Relaxed structures: TiSSe

Sheets with different numbers of (0001) layers were taken from layered TiSSe, stacked as in the bulk. Indices refer to the conventional cell of the ordered crystal (P63mc). Each sheet stands free in vacuum, and its atoms and in-plane lattice relaxed.

TiSSe (P63mc), relaxed in PBE+D3(BJ) (GPAW):
{"group": "P6_3mc", "cell": {"a": 3.416, "c": 11.684}, "sites": [["S", "2b", "1/3", "2/3", 0.2491], ["Se", "2a", 0, 0, 0.4931], ["Ti", "2b", "1/3", "2/3", 0.6328]]}

TiSSe (P63mc), relaxed in optB88-vdW (SIESTA):
{"group": "P6_3mc", "cell": {"a": 3.508, "c": 12.17}, "sites": [["S", "2b", "1/3", "2/3", 0.2431], ["Se", "2a", 0, 0, 0.4988], ["Ti", "2b", "1/3", "2/3", 0.6331]]}

A sheet of TiSSe (P63mc), 1 layer, relaxed in PBE+D3(BJ) (GPAW):
3
Lattice="3.4262 0 0 -1.7131 2.9672 0 0 0 15.9882" pbc="T T F"
Se 0 0 6.496
Ti 1.713 0.989 8.133
S 0 1.978 9.492

A sheet of TiSSe (P63mc), 1 layer, relaxed in optB88-vdW (SIESTA):
3
Lattice="3.5046 0 0 -1.7523 3.0351 0 0 0 15.9882" pbc="T T F"
Se 0 0 6.503
Ti 1.752 1.012 8.139
S 0 2.023 9.479

A sheet of TiSSe (P63mc), 2 layers, relaxed in PBE+D3(BJ) (GPAW):
6
Lattice="3.4201 0 0 -1.7101 2.9619 0 0 0 21.8411" pbc="T T F"
Se 0 0 6.474
Ti 1.71 0.987 8.114
S 0 1.975 9.472
Se 0 0 12.37
Ti 0 1.975 14.003
S 1.71 0.987 15.366

A sheet of TiSSe (P63mc), 2 layers, relaxed in optB88-vdW (SIESTA):
6
Lattice="3.5057 0 0 -1.7528 3.036 0 0 0 21.8411" pbc="T T F"
Se 0 0 6.38
Ti 1.753 1.012 8.017
S 0 2.024 9.356
Se 0 0 12.479
Ti 0 2.024 14.113
S 1.753 1.012 15.454

A sheet of TiSSe (P63mc), 3 layers, relaxed in PBE+D3(BJ) (GPAW):
9
Lattice="3.4183 0 0 -1.7092 2.9603 0 0 0 27.6941" pbc="T T F"
Se 0 0 6.466
Ti 1.709 0.987 8.107
S 0 1.974 9.465
Se 0 0 12.352
Ti 0 1.974 13.985
S 1.709 0.987 15.344
Se 0 0 18.23
Ti 1.709 0.987 19.864
S 0 1.974 21.227

A sheet of TiSSe (P63mc), 3 layers, relaxed in optB88-vdW (SIESTA):
9
Lattice="3.5063 0 0 -1.7532 3.0366 0 0 0 27.6941" pbc="T T F"
Se 0 0 6.27
Ti 1.753 1.012 7.907
S 0 2.024 9.245
Se 0 0 12.356
Ti 0 2.024 13.991
S 1.753 1.012 15.33
Se 0 0 18.444
Ti 1.753 1.012 20.078
S 0 2.024 21.419

A sheet of TiSSe (P63mc), 4 layers, relaxed in PBE+D3(BJ) (GPAW):
12
Lattice="3.4176 0 0 -1.7088 2.9598 0 0 0 33.5471" pbc="T T F"
Se 0 0 6.466
Ti 1.709 0.987 8.108
S 0 1.973 9.466
Se 0 0 12.348
Ti 0 1.973 13.981
S 1.709 0.987 15.34
Se 0 0 18.21
Ti 1.709 0.987 19.843
S 0 1.973 21.202
Se 0 0 24.081
Ti 0 1.973 25.714
S 1.709 0.987 27.078

A sheet of TiSSe (P63mc), 4 layers, relaxed in optB88-vdW (SIESTA):
12
Lattice="3.5063 0 0 -1.7531 3.0365 0 0 0 33.5471" pbc="T T F"
Se 0 0 6.122
Ti 1.753 1.012 7.759
S 0 2.024 9.098
Se 0 0 12.223
Ti 0 2.024 13.86
S 1.753 1.012 15.2
Se 0 0 18.341
Ti 1.753 1.012 19.976
S 0 2.024 21.316
Se 0 0 24.444
Ti 0 2.024 26.078
S 1.753 1.012 27.419
